Relaxed structures: Nb2Mo3

One point defect at a time was put into Nb2Mo3: Nb vacancy; B interstitial. The perfect cell has 35 atoms. Its lattice was held, and the atoms relaxed.

A neutral Nb vacancy in Nb2Mo3 (R-3m), 35-atom cell, relaxed in r2SCAN:
{"group": "R3", "cell": {"a": 11.974, "c": 13.953}, "sites": [["Mo", "3a", 0, 0, 0.1967], ["Mo", "3a", 0, 0, 0.8021], ["Mo", "3a", 0, 0, 0.9997], ["Mo", "9b", 0.0467, 0.2368, 0.6653], ["Mo", "9b", 0.0468, 0.2386, 0.4713], ["Mo", "9b", 0.0484, 0.2378, 0.862], ["Mo", "9b", 0.1424, 0.7133, 0.001], ["Mo", "9b", 0.1432, 0.7124, 0.1956], ["Mo", "9b", 0.1432, 0.7151, 0.8037], ["Nb", "3a", 0, 0, 0.4059], ["Nb", "9b", 0.0483, 0.2378, 0.2702], ["Nb", "9b", 0.0488, 0.2383, 0.0646], ["Nb", "9b", 0.1435, 0.716, 0.6015], ["Nb", "9b", 0.1447, 0.7134, 0.396]]}

A neutral Nb vacancy in Nb2Mo3 (R-3m), 35-atom cell, relaxed in PBEsol:
{"group": "R3", "cell": {"a": 11.894, "c": 13.816}, "sites": [["Mo", "3a", 0, 0, 0.0004], ["Mo", "3a", 0, 0, 0.1982], ["Mo", "3a", 0, 0, 0.8026], ["Mo", "9b", 0.046, 0.8099, 0.4705], ["Mo", "9b", 0.0467, 0.8092, 0.6658], ["Mo", "9b", 0.0483, 0.8098, 0.8634], ["Mo", "9b", 0.1418, 0.4282, 0.1959], ["Mo", "9b", 0.1433, 0.43, 0.0013], ["Mo", "9b", 0.1439, 0.4289, 0.8042], ["Nb", "3a", 0, 0, 0.5939], ["Nb", "9b", 0.0468, 0.8115, 0.2703], ["Nb", "9b", 0.0492, 0.81, 0.0654], ["Nb", "9b", 0.1436, 0.4283, 0.6019], ["Nb", "9b", 0.1438, 0.4288, 0.3969]]}

A neutral B interstitial in Nb2Mo3 (R-3m), 35-atom cell, relaxed in r2SCAN:
36
Lattice="2.2629 6.5323 -4.6511 -6.7886 -1.3065 -4.6511 -4.5257 5.2258 4.6511" pbc="T T T"
Mo -4.218 5.052 -6.795
B -5.621 5.855 -5.675
Nb -2.166 3.876 -5.551
Nb -4.486 7.809 -5.59
Nb -6.777 3.914 -5.55
Mo -4.492 2.6 -4.673
Mo -2.21 6.51 -4.685
Mo -6.998 6.637 -4.478
Nb -6.751 1.281 -3.778
Nb -4.497 5.213 -3.796
Nb 0.04 5.231 -3.756
Nb -6.703 9.159 -3.798
Mo -4.425 0.004 -2.797
Mo -6.773 3.897 -2.758
Mo -9.058 7.78 -2.753
Mo -4.494 7.808 -2.772
Mo 0.008 7.833 -2.753
Mo -2.225 3.914 -2.749
Mo -4.478 2.604 -1.954
Mo -9.028 2.584 -1.939
Mo 0.007 2.599 -1.922
Mo -6.765 6.509 -1.883
Mo -2.256 6.525 -1.928
Mo -4.474 10.437 -1.942
Nb -2.227 1.299 -0.936
Nb -9.017 5.211 -0.923
Nb -4.503 5.198 -0.923
Nb -2.295 9.153 -0.939
Mo -6.733 3.904 -0.038
Mo -2.253 3.893 -0.014
Mo -4.507 7.826 -0.017
Nb -4.507 2.589 0.858
Nb -6.751 6.515 0.876
Nb -2.301 6.485 0.907
Mo -4.498 5.208 1.882
Mo -4.492 5.216 4.567

A neutral B interstitial in Nb2Mo3 (R-3m), 35-atom cell, relaxed in PBEsol:
36
Lattice="2.2478 6.4889 -4.6052 -6.7435 -1.2978 -4.6052 -4.4957 5.1911 4.6052" pbc="T T T"
Mo -4.187 5.018 -6.727
B -5.586 5.817 -5.615
Nb -2.151 3.85 -5.499
Nb -6.731 3.888 -5.501
Nb -4.455 7.757 -5.541
Mo -4.462 2.583 -4.627
Mo -2.195 6.466 -4.639
Mo -6.959 6.596 -4.429
Nb -4.469 5.179 -3.752
Nb -6.657 9.097 -3.756
Nb -6.706 1.273 -3.737
Nb 0.04 5.195 -3.714
Mo -4.395 0.006 -2.775
Mo -4.465 7.757 -2.75
Mo -6.727 3.871 -2.736
Mo -2.208 3.889 -2.728
Mo -9 7.727 -2.731
Mo 0.01 7.78 -2.734
Mo -8.968 2.567 -1.915
Mo -4.449 2.588 -1.928
Mo 0.007 2.58 -1.897
Mo -6.719 6.466 -1.855
Mo -2.242 6.481 -1.903
Mo -4.445 10.367 -1.916
Nb -2.212 1.29 -0.931
Nb -8.957 5.175 -0.919
Nb -4.473 5.165 -0.919
Nb -2.28 9.093 -0.938
Mo -6.687 3.879 -0.037
Mo -2.237 3.866 -0.015
Mo -4.477 7.774 -0.016
Nb -4.478 2.571 0.854
Nb -2.285 6.441 0.903
Nb -6.707 6.474 0.874
Mo -4.468 5.173 1.856
Mo -4.463 5.181 4.518
